Relaxed structures: Sc3BiTe2

Films of Sc3BiTe2 with (001) faces were cut to different thicknesses. Each has the bulk's composition, and bare surfaces. Indices refer to the conventional cell of the ordered crystal (Immm). The in-plane lattice was held at the bulk's, and all atoms relaxed.

Sc3BiTe2 (Immm), relaxed in vdW-DF3-opt2 (Quantum ESPRESSO):
{"group": "Immm", "cell": {"a": 4.165, "b": 5.882, "c": 12.486}, "sites": [["Bi", "2a", 0, 0, 0], ["Sc", "2d", 0, 0.5, 0], ["Sc", "4j", 0, 0.5, 0.3318], ["Te", "4i", 0, 0, 0.334]]}

The (001) surface of Sc3BiTe2 (Immm), 6.2 Å film, relaxed in r2SCAN (our DFT code):
6
Lattice="5.9244 0 0 0 4.1952 0 0 0 17.183" pbc="T T F"
Te 0 0 6.407
Sc 2.962 0 6.718
Sc 0 2.098 8.591
Bi 2.962 2.098 8.591
Sc 2.962 0 10.465
Te 0 0 10.776

The (001) surface of Sc3BiTe2 (Immm), 6.2 Å film, relaxed in PBEsol (our DFT code):
6
Lattice="5.8448 0 0 0 4.139 0 0 0 17.183" pbc="T T F"
Te 0 0 6.425
Sc 2.922 0 6.713
Sc 0 2.07 8.591
Bi 2.922 2.07 8.591
Sc 2.922 0 10.47
Te 0 0 10.758

The (001) surface of Sc3BiTe2 (Immm), 6.2 Å film, relaxed in vdW-DF3-opt2 (Quantum ESPRESSO):
6
Lattice="5.8824 0 0 0 4.166 0 0 0 17.183" pbc="T T F"
Te 0 0 6.415
Sc 2.941 0 6.697
Sc 0 2.083 8.591
Bi 2.941 2.083 8.591
Sc 2.941 0 10.486
Te 0 0 10.768

The (001) surface of Sc3BiTe2 (Immm), 12.4 Å film, relaxed in r2SCAN (our DFT code):
12
Lattice="5.9244 0 0 0 4.1952 0 0 0 23.3851" pbc="T T F"
Te 0 0 6.271
Sc 2.962 0 6.784
Sc 0 2.098 8.356
Bi 2.962 2.098 8.684
Te 0 0 10.546
Sc 2.962 0 10.772
Sc 0 2.098 12.613
Te 2.962 2.098 12.84
Bi 0 0 14.702
Sc 2.962 0 15.029
Sc 0 2.098 16.601
Te 2.962 2.098 17.114

The (001) surface of Sc3BiTe2 (Immm), 12.4 Å film, relaxed in PBEsol (our DFT code):
12
Lattice="5.8448 0 0 0 4.139 0 0 0 23.3851" pbc="T T F"
Te 0 0 6.323
Sc 2.922 0 6.84
Sc 0 2.07 8.4
Bi 2.922 2.07 8.748
Te 0 0 10.527
Sc 2.922 0 10.835
Sc 0 2.07 12.55
Te 2.922 2.07 12.858
Bi 0 0 14.637
Sc 2.922 0 14.985
Sc 0 2.07 16.546
Te 2.922 2.07 17.062

The (001) surface of Sc3BiTe2 (Immm), 12.4 Å film, relaxed in vdW-DF3-opt2 (Quantum ESPRESSO):
12
Lattice="5.8824 0 0 0 4.166 0 0 0 23.3851" pbc="T T F"
Te 0 0 6.3
Sc 2.941 0 6.791
Sc 0 2.083 8.391
Bi 2.941 2.083 8.711
Te 0 0 10.533
Sc 2.941 0 10.815
Sc 0 2.083 12.571
Te 2.941 2.083 12.853
Bi 0 0 14.674
Sc 2.941 0 14.994
Sc 0 2.083 16.594
Te 2.941 2.083 17.085

The (001) surface of Sc3BiTe2 (Immm), 18.6 Å film, relaxed in r2SCAN (our DFT code):
18
Lattice="5.9244 0 0 0 4.1952 0 0 0 29.5873" pbc="T T F"
Te 0 0 6.245
Sc 2.962 0 6.714
Sc 0 2.098 8.334
Bi 2.962 2.098 8.605
Te 0 0 10.56
Sc 2.962 0 10.659
Sc 0 2.098 12.687
Te 2.962 2.098 12.72
Bi 0 0 14.794
Sc 2.962 0 14.794
Sc 0 2.098 16.9
Te 2.962 2.098 16.867
Sc 2.962 0 18.928
Te 0 0 19.027
Bi 2.962 2.098 20.983
Sc 0 2.098 21.253
Sc 2.962 0 22.873
Te 0 0 23.342

The (001) surface of Sc3BiTe2 (Immm), 18.6 Å film, relaxed in PBEsol (our DFT code):
18
Lattice="5.8448 0 0 0 4.139 0 0 0 29.5873" pbc="T T F"
Te 0 0 6.353
Sc 2.922 0 6.804
Sc 0 2.07 8.44
Bi 2.922 2.07 8.701
Te 0 0 10.6
Sc 2.922 0 10.75
Sc 0 2.07 12.678
Te 2.922 2.07 12.763
Bi 0 0 14.794
Sc 2.922 0 14.794
Te 2.922 2.07 16.824
Sc 0 2.07 16.909
Sc 2.922 0 18.837
Te 0 0 18.988
Bi 2.922 2.07 20.886
Sc 0 2.07 21.147
Sc 2.922 0 22.783
Te 0 0 23.235

The (001) surface of Sc3BiTe2 (Immm), 18.6 Å film, relaxed in vdW-DF3-opt2 (Quantum ESPRESSO):
18
Lattice="5.8824 0 0 0 4.166 0 0 0 29.5873" pbc="T T F"
Te 0 0 6.305
Sc 2.941 0 6.734
Sc 0 2.083 8.405
Bi 2.941 2.083 8.644
Te 0 0 10.575
Sc 2.941 0 10.713
Sc 0 2.083 12.668
Te 2.941 2.083 12.744
Bi 0 0 14.794
Sc 2.941 0 14.794
Te 2.941 2.083 16.843
Sc 0 2.083 16.919
Sc 2.941 0 18.874
Te 0 0 19.012
Bi 2.941 2.083 20.943
Sc 0 2.083 21.182
Sc 2.941 0 22.853
Te 0 0 23.283
